Relaxed structures: SrNbNO2

In SrNbNO2, one Sr atom in 8 was replaced by Y, Ba or La. All runs used one cell of 40 atoms, in which the atoms and the lattice relaxed.

SrNbNO2 (P4mm), relaxed in BEEF-vdW (VASP):
{"group": "P4mm", "cell": {"a": 3.934, "c": 4.778}, "sites": [["N", "1b", 0.5, 0.5, 0.8818], ["Nb", "1b", 0.5, 0.5, 0.5059], ["O", "2c", 0, 0.5, 0.3995], ["Sr", "1a", 0, 0, 0.0337]]}

SrNbNO2 (P4mm), relaxed in r2SCAN+SOC (our DFT code):
{"group": "P4mm", "cell": {"a": 3.934, "c": 4.538}, "sites": [["N", "1b", 0.5, 0.5, 0.8958], ["Nb", "1b", 0.5, 0.5, 0.4992], ["O", "2c", 0, 0.5, 0.4025], ["Sr", "1a", 0, 0, 0.0204]]}

SrNbNO2 (P4mm), relaxed in HSE06 (our DFT code):
{"group": "P4mm", "cell": {"a": 3.904, "c": 4.62}, "sites": [["N", "1b", 0.5, 0.5, 0.8882], ["Nb", "1b", 0.5, 0.5, 0.5023], ["O", "2c", 0, 0.5, 0.4008], ["Sr", "1a", 0, 0, 0.0283]]}

SrNbNO2 (P4mm), relaxed in HISS (our DFT code):
{"group": "P4mm", "cell": {"a": 3.911, "c": 4.513}, "sites": [["N", "1b", 0.5, 0.5, 0.8924], ["Nb", "1b", 0.5, 0.5, 0.4999], ["O", "2c", 0, 0.5, 0.4028], ["Sr", "1a", 0, 0, 0.0225]]}

Y substituting for Sr in SrNbNO2 (P4mm), 1 in 8, relaxed in r2SCAN (our DFT code):
{"group": "I4mm", "cell": {"a": 11.11, "c": 9.022}, "sites": [["N", "8d", 0, 0.2309, 0.9474], ["N", "8d", 0, 0.2543, 0.4511], ["Nb", "8d", 0, 0.2445, 0.7459], ["Nb", "8d", 0, 0.2531, 0.252], ["O", "8c", 0.1202, 0.1202, 0.202], ["O", "8c", 0.1252, 0.1252, 0.6885], ["O", "16e", 0.1254, 0.3737, 0.7038], ["Sr", "2a", 0, 0, 0.5004], ["Sr", "4b", 0, 0.5, 0.0127], ["Sr", "8c", 0.2471, 0.2471, 0.0088], ["Y", "2a", 0, 0, 0.0427]]}

Y substituting for Sr in SrNbNO2 (P4mm), 1 in 8, relaxed in PBEsol (our DFT code):
{"group": "I4mm", "cell": {"a": 11.108, "c": 8.763}, "sites": [["N", "8d", 0, 0.2294, 0.0483], ["N", "8d", 0, 0.255, 0.5436], ["Nb", "8d", 0, 0.2446, 0.2578], ["Nb", "8d", 0, 0.253, 0.75], ["O", "8c", 0.1201, 0.1201, 0.7942], ["O", "8c", 0.1255, 0.1255, 0.3122], ["O", "16e", 0.1252, 0.3738, 0.2955], ["Sr", "2a", 0, 0, 0.5048], ["Sr", "4b", 0, 0.5, 0.4915], ["Sr", "8c", 0.2465, 0.2465, 0.9954], ["Y", "2a", 0, 0, 0.9602]]}

Y substituting for Sr in SrNbNO2 (P4mm), 1 in 8, relaxed in BEEF-vdW (VASP):
{"group": "I4mm", "cell": {"a": 11.126, "c": 9.444}, "sites": [["N", "8d", 0, 0.2317, 0.0577], ["N", "8d", 0, 0.2533, 0.5562], ["Nb", "8d", 0, 0.2443, 0.2493], ["Nb", "8d", 0, 0.2532, 0.7462], ["O", "8c", 0.1204, 0.1204, 0.8031], ["O", "8c", 0.125, 0.125, 0.3104], ["O", "16e", 0.1254, 0.3736, 0.2973], ["Sr", "2a", 0, 0, 0.4921], ["Sr", "4b", 0, 0.5, 0.4809], ["Sr", "8c", 0.2477, 0.2477, 0.9854], ["Y", "2a", 0, 0, 0.9528]]}

Y substituting for Sr in SrNbNO2 (P4mm), 1 in 8, relaxed in r2SCAN+SOC (our DFT code):
{"group": "I4mm", "cell": {"a": 11.109, "c": 9.026}, "sites": [["N", "8d", 0, 0.2309, 0.0526], ["N", "8d", 0, 0.2543, 0.5489], ["Nb", "8d", 0, 0.2445, 0.2541], ["Nb", "8d", 0, 0.2531, 0.7479], ["O", "8c", 0.1202, 0.1202, 0.7981], ["O", "8c", 0.1252, 0.1252, 0.3116], ["O", "16e", 0.1254, 0.3737, 0.2962], ["Sr", "2a", 0, 0, 0.4996], ["Sr", "4b", 0, 0.5, 0.4872], ["Sr", "8c", 0.2471, 0.2471, 0.9911], ["Y", "2a", 0, 0, 0.9573]]}

Ba substituting for Sr in SrNbNO2 (P4mm), 1 in 8, relaxed in r2SCAN (our DFT code):
{"group": "I4mm", "cell": {"a": 11.17, "c": 9.055}, "sites": [["Ba", "2a", 0, 0, 0.0108], ["N", "8d", 0, 0.249, 0.5519], ["N", "8d", 0, 0.2566, 0.0524], ["Nb", "8d", 0, 0.2494, 0.7508], ["Nb", "8d", 0, 0.2529, 0.2507], ["O", "8c", 0.1247, 0.1247, 0.2931], ["O", "8c", 0.1267, 0.1267, 0.7978], ["O", "16e", 0.1244, 0.3748, 0.7994], ["Sr", "2a", 0, 0, 0.4855], ["Sr", "4b", 0, 0.5, 0.4906], ["Sr", "8c", 0.2488, 0.2488, 0.4897]]}

Ba substituting for Sr in SrNbNO2 (P4mm), 1 in 8, relaxed in PBEsol (our DFT code):
{"group": "I4mm", "cell": {"a": 11.174, "c": 8.763}, "sites": [["Ba", "2a", 0, 0, 0.0142], ["N", "8d", 0, 0.2492, 0.5463], ["N", "8d", 0, 0.2555, 0.0467], ["Nb", "8d", 0, 0.2495, 0.7539], ["Nb", "8d", 0, 0.2525, 0.2539], ["O", "8c", 0.1246, 0.1246, 0.2924], ["O", "8c", 0.1268, 0.1268, 0.7963], ["O", "16e", 0.1244, 0.3749, 0.7979], ["Sr", "2a", 0, 0, 0.4911], ["Sr", "4b", 0, 0.5, 0.4957], ["Sr", "8c", 0.2489, 0.2489, 0.4951]]}

Ba substituting for Sr in SrNbNO2 (P4mm), 1 in 8, relaxed in BEEF-vdW (VASP):
{"group": "I4mm", "cell": {"a": 11.165, "c": 9.555}, "sites": [["Ba", "2a", 0, 0, 0.0029], ["N", "8d", 0, 0.2487, 0.5592], ["N", "8d", 0, 0.2571, 0.0595], ["Nb", "8d", 0, 0.2492, 0.7473], ["Nb", "8d", 0, 0.253, 0.2471], ["O", "8c", 0.1247, 0.1247, 0.2948], ["O", "8c", 0.1264, 0.1264, 0.7996], ["O", "16e", 0.1244, 0.3747, 0.8012], ["Sr", "2a", 0, 0, 0.4783], ["Sr", "4b", 0, 0.5, 0.4838], ["Sr", "8c", 0.2486, 0.2486, 0.4824]]}

Ba substituting for Sr in SrNbNO2 (P4mm), 1 in 8, relaxed in r2SCAN+SOC (our DFT code):
{"group": "I4mm", "cell": {"a": 11.169, "c": 9.06}, "sites": [["Ba", "2a", 0, 0, 0.0106], ["N", "8d", 0, 0.249, 0.5519], ["N", "8d", 0, 0.2565, 0.0525], ["Nb", "8d", 0, 0.2494, 0.7507], ["Nb", "8d", 0, 0.2529, 0.2507], ["O", "8c", 0.1247, 0.1247, 0.2932], ["O", "8c", 0.1267, 0.1267, 0.7978], ["O", "16e", 0.1244, 0.3748, 0.7995], ["Sr", "2a", 0, 0, 0.4854], ["Sr", "4b", 0, 0.5, 0.4906], ["Sr", "8c", 0.2488, 0.2488, 0.4896]]}

Ba substituting for Sr in SrNbNO2 (P4mm), 1 in 8, relaxed in HSE06 (our DFT code):
{"group": "I4mm", "cell": {"a": 11.087, "c": 9.219}, "sites": [["Ba", "2a", 0, 0, 0.0067], ["N", "8d", 0, 0.2488, 0.5556], ["N", "8d", 0, 0.2567, 0.0562], ["Nb", "8d", 0, 0.2493, 0.7492], ["Nb", "8d", 0, 0.2529, 0.2491], ["O", "8c", 0.1247, 0.1247, 0.2941], ["O", "8c", 0.1265, 0.1265, 0.7988], ["O", "16e", 0.1244, 0.3747, 0.8003], ["Sr", "2a", 0, 0, 0.4814], ["Sr", "4b", 0, 0.5, 0.4867], ["Sr", "8c", 0.2487, 0.2487, 0.4856]]}

Ba substituting for Sr in SrNbNO2 (P4mm), 1 in 8, relaxed in HISS (our DFT code):
{"group": "I4mm", "cell": {"a": 11.101, "c": 9.025}, "sites": [["Ba", "2a", 0, 0, 0.9904], ["N", "8d", 0, 0.249, 0.4462], ["N", "8d", 0, 0.2564, 0.9456], ["Nb", "8d", 0, 0.2494, 0.2498], ["Nb", "8d", 0, 0.2528, 0.7498], ["O", "8c", 0.1247, 0.1247, 0.7068], ["O", "8c", 0.1266, 0.1266, 0.2022], ["O", "16e", 0.1244, 0.3748, 0.2006], ["Sr", "2a", 0, 0, 0.5158], ["Sr", "4b", 0, 0.5, 0.0108], ["Sr", "8c", 0.2488, 0.2488, 0.5118]]}

La substituting for Sr in SrNbNO2 (P4mm), 1 in 8, relaxed in r2SCAN (our DFT code):
{"group": "I4mm", "cell": {"a": 11.187, "c": 8.879}, "sites": [["La", "2a", 0, 0, 0.0147], ["N", "8d", 0, 0.241, 0.9506], ["N", "8d", 0, 0.2514, 0.4526], ["Nb", "8d", 0, 0.2482, 0.7454], ["Nb", "8d", 0, 0.2518, 0.2493], ["O", "8c", 0.1225, 0.1225, 0.2017], ["O", "8c", 0.1245, 0.1245, 0.6983], ["O", "16e", 0.1253, 0.3745, 0.7036], ["Sr", "2a", 0, 0, 0.5029], ["Sr", "4b", 0, 0.5, 0.0079], ["Sr", "8c", 0.2497, 0.2497, 0.0069]]}

La substituting for Sr in SrNbNO2 (P4mm), 1 in 8, relaxed in PBEsol (our DFT code):
{"group": "I4mm", "cell": {"a": 11.175, "c": 8.645}, "sites": [["La", "2a", 0, 0, 0.9892], ["N", "8d", 0, 0.2403, 0.0447], ["N", "8d", 0, 0.2512, 0.5427], ["Nb", "8d", 0, 0.2484, 0.2577], ["Nb", "8d", 0, 0.2516, 0.7535], ["O", "8c", 0.1224, 0.1224, 0.7962], ["O", "8c", 0.1245, 0.1245, 0.3006], ["O", "16e", 0.1252, 0.3746, 0.2955], ["Sr", "2a", 0, 0, 0.5014], ["Sr", "4b", 0, 0.5, 0.4965], ["Sr", "8c", 0.2495, 0.2495, 0.9973]]}

La substituting for Sr in SrNbNO2 (P4mm), 1 in 8, relaxed in BEEF-vdW (VASP):
{"group": "I4mm", "cell": {"a": 11.179, "c": 9.377}, "sites": [["La", "2a", 0, 0, 0.9757], ["N", "8d", 0, 0.24, 0.0566], ["N", "8d", 0, 0.2515, 0.5554], ["Nb", "8d", 0, 0.2475, 0.2498], ["Nb", "8d", 0, 0.2522, 0.7471], ["O", "8c", 0.1227, 0.1227, 0.8018], ["O", "8c", 0.1246, 0.1246, 0.3044], ["O", "16e", 0.1252, 0.3743, 0.2981], ["Sr", "2a", 0, 0, 0.4893], ["Sr", "4b", 0, 0.5, 0.4834], ["Sr", "8c", 0.2499, 0.2499, 0.9854]]}

La substituting for Sr in SrNbNO2 (P4mm), 1 in 8, relaxed in r2SCAN+SOC (our DFT code):
{"group": "I4mm", "cell": {"a": 11.187, "c": 8.879}, "sites": [["La", "2a", 0, 0, 0.9853], ["N", "8d", 0, 0.241, 0.0494], ["N", "8d", 0, 0.2514, 0.5474], ["Nb", "8d", 0, 0.2482, 0.2546], ["Nb", "8d", 0, 0.2518, 0.7507], ["O", "8c", 0.1225, 0.1225, 0.7982], ["O", "8c", 0.1245, 0.1245, 0.3017], ["O", "16e", 0.1253, 0.3745, 0.2964], ["Sr", "2a", 0, 0, 0.4971], ["Sr", "4b", 0, 0.5, 0.4921], ["Sr", "8c", 0.2497, 0.2497, 0.9931]]}
